Computed properties of SnZr3CGe3 (P3m1)

SnZr3CGe3 was modelled from SnSi3CGe3 (P3m1; itself made from SiGe by substitution) by replacing Si by Pb, then replacing Pb by Zr.

Our DFT code relaxed the cell in r2SCAN, with our DFT code's soft PAW datasets, plane waves to 500 eV, Gaussian smearing of 0.1 eV. A copy was also relaxed with the hybrid HSE06 (our DFT code), PBEsol (our DFT code) and the hybrid HISS+SOC (our DFT code).

Computing times, on virtual CPUs of a shared AMD EPYC server
Method | k-points | One run
r2SCAN (our DFT code) | 10×10×3 | 1.7 min on 1 CPU
PBEsol (our DFT code) | 10×10×3 | 45 s on 1 CPU
TPSS (VASP) | 10×10×3 | not given
MS-B86bl (VASP) | 10×10×3 | not given
HSE06 (our DFT code) | 8×8×3 | 93 s on 4 CPUs
HISS+SOC (our DFT code) | 8×8×3 | 3 min on 16 CPUs
One run is the wall time to compute the 8-atom cell from scratch, at fixed geometry with those k-points, plus any analysis of its bands, orbitals and charges, which differs between methods.

The cell's proportions changed by 62% as it relaxed. A machine-learned potential finds that this structure, once disturbed, distorts and gains at least 413 meV per atom. The formation energy's elemental references include diamond-cubic C. HSE06 tends to make a metal's bands too wide and its moments too large, so a GGA is often nearer to measurement. HISS+SOC tends to make a metal's bands too wide and its moments too large, so a GGA is often nearer to measurement. HISS is a doubly range-separated hybrid on PBE, with exact exchange only at middle range. The density of states is a broadened average over interpolated bands, and can be 20% or more from the value at the Fermi level itself.

Method | Formation energy (eV/atom) | Volume per atom (Å³) | Density of states at E_F (states/eV per atom) | Highest phonon at Γ (cm⁻¹)
r2SCAN | 0.239 | 20.90 | 0.47 | 656
HSE06 | 0.254 | 20.72 | 0.40 | 668
PBEsol | 0.208 | 20.28 | 0.51 | 661
HISS+SOC | n/a | 20.64 | 0.37 | n/a

It has no band gap in r2SCAN, and the states at the Fermi level are mainly Zr d. It has none in HSE06 or HISS+SOC either.

At 0 K, r2SCAN finds it unstable, with imaginary vibration at the zone centre (down to 77i cm⁻¹). In r2SCAN it is unstable against its elements.

The crystal is trigonal (P3m1). Its primitive cell in fractional coordinates:
a, b, c = 3.292, 3.292, 17.811 Å; α, β, γ = 90°, 90°, 120°
C 0.6667 0.3333 0.503
Zr 0.6667 0.3333 0.182
Zr 0 0 0.9034
Zr 0.6667 0.3333 0.6225
Ge 0 0 0.3028
Ge 0.6667 0.3333 0.0303
Ge 0 0 0.7527
Sn 0 0 0.4532